Hexagonal WAs2 from first principles

This crystal was built from WSi2 (I4/mmm) by relaxing it anew from a structure of space group P6222, then replacing Si by As.

Method
We optimised the atoms and lattice with plane-wave r2SCAN in our DFT code, keeping the symmetry. For comparison we relaxed it with PBEsol (our DFT code) and the machine-learned potential SevenNet-0.

Computing times, on virtual CPUs of a shared Intel Xeon (Granite Rapids) server
Method | k-points | One run
r2SCAN (our DFT code) | 8×8×5 | 2.2 min on 1 CPU
r2SCAN (VASP) | 8×8×5 | not given
PBEsol (our DFT code) | 8×8×5 | 2 min on 1 CPU
revTPSS (VASP) | 8×8×5 | not given
HSE06 (VASP) | 4×4×3 | not given
SevenNet-0 | n/a | under 1 s on 1 CPU
One run is the wall time to compute the 9-atom cell from scratch, at fixed geometry with those k-points, plus any analysis of its bands, orbitals and charges, which differs between methods.

A machine-learned potential finds that this structure, once disturbed, distorts and gains at least 200 meV per atom. The density of states is a broadened average over interpolated bands, and can be 20% or more from the value at the Fermi level itself.

Structure
The crystal is hexagonal (P6222). Its primitive cell in JSON:
{"lattice_angstrom": [[4.7117, 0.0, 0.0], [-2.3558, 4.0804, 0.0], [0.0, 0.0, 7.5817]], "species": ["As", "As", "As", "As", "As", "As", "W", "W", "W"], "fractional": [[0.8313, 0.6626, 0.5], [0.1687, 0.8313, 0.8333], [0.6626, 0.8313, 0.1667], [0.1687, 0.3374, 0.5], [0.8313, 0.1687, 0.8333], [0.3374, 0.1687, 0.1667], [0.0, 0.5, 0.1667], [0.5, 0.5, 0.8333], [0.5, 0.0, 0.5]]}

Properties
Method | Formation energy (eV/atom) | Volume per atom (Å³) | Density of states at E_F (states/eV per atom) | Highest phonon at Γ (cm⁻¹)
r2SCAN | 0.467 | 16.20 | 0.48 | n/a
PBEsol | 0.307 | 15.92 | 0.51 | 237
SevenNet-0 | 0.308 | 16.05 | n/a | 200

It has no band gap in r2SCAN, and the states at the Fermi level are mainly W d and As p.

Experiment
A sample of this composition has been made, with a cell that fits C2/m (Taylor et al., 1965).

Stability
At 0 K, r2SCAN finds a vibration that is very soft or unstable. In r2SCAN it is unstable against its elements.